Tetragonal LaSeO from first principles

This crystal was derived from LaSO (I4/mmm) by replacing S by Se.

Method
r2SCAN: meta-GGA DFT (VASP), gave the structure
HSE06: hybrid DFT (VASP), at the r2SCAN geometry

Computing times, on virtual CPUs of a shared AMD EPYC server
Method | k-points | One run
r2SCAN (VASP) | 6×6×6 | 4.7 min on 1 CPU
PBEsol0 (VASP) | 3×3×3 | 8 min on 1 CPU
HSE06 (VASP) | 3×3×3 | 6.6 min on 1 CPU
One run is the wall time to compute the 6-atom cell from scratch, at fixed geometry with those k-points, plus any analysis of its bands, orbitals and charges, which differs between methods.

For the thermal conductivity, force constants were fitted to randomly displaced supercells, with k-meshes of their own, for the phonons' Boltzmann equation with three-phonon, four-phonon and isotope scattering. The crystal is perfect, ordered and at its 0 K volume, and conduction and scattering by electrons are left out. With r2SCAN or PBEsol, half of about 90 measured crystals came within a fifth and nine in ten within a factor of 2, not counting the softest and most anharmonic, for which no value is given. Where no program gave Born charges under r2SCAN, PBEsol's were used, which in eleven tests changed a value by up to 4%. A learned potential lacks long-range dipole forces, and is typically 10 to 25% from DFT.

Structure
The crystal is tetragonal (I4/mmm). Its primitive cell in POSCAR format:
LaSeO
1.0
-4.1228 0 0
0 4.1228 0
2.0614 -2.0614 -7.8726
O Se La
2 2 2
Direct
0.75 0.25 0.5
0.25 0.75 0.5
0.5751 0.5751 0.1503
0.4249 0.4249 0.8497
0.828 0.828 0.656
0.172 0.172 0.344

Stability
At 0 K, r2SCAN finds no imaginary vibration at the zone centre.

Properties
Band gap (eV): r2SCAN gives 1.42, HSE06 gives 2.16
Formation energy (eV/atom): r2SCAN gives −2.873
Volume per atom (Å³): r2SCAN gives 22.30
Mean lattice thermal conductivity at 300 K (W/(m K)): r2SCAN gives 8.36

In r2SCAN the gap is direct; the valence edge is mainly Se p; the conduction edge is mainly Se p. The machine-learned potential PET-OMAD-S+D3(BJ) disagrees on the mean lattice thermal conductivity at 300 K, giving 4.47 W/(m K). The hybrid PBEsol0 in the program VASP disagrees on the band gap, giving 2.80 eV.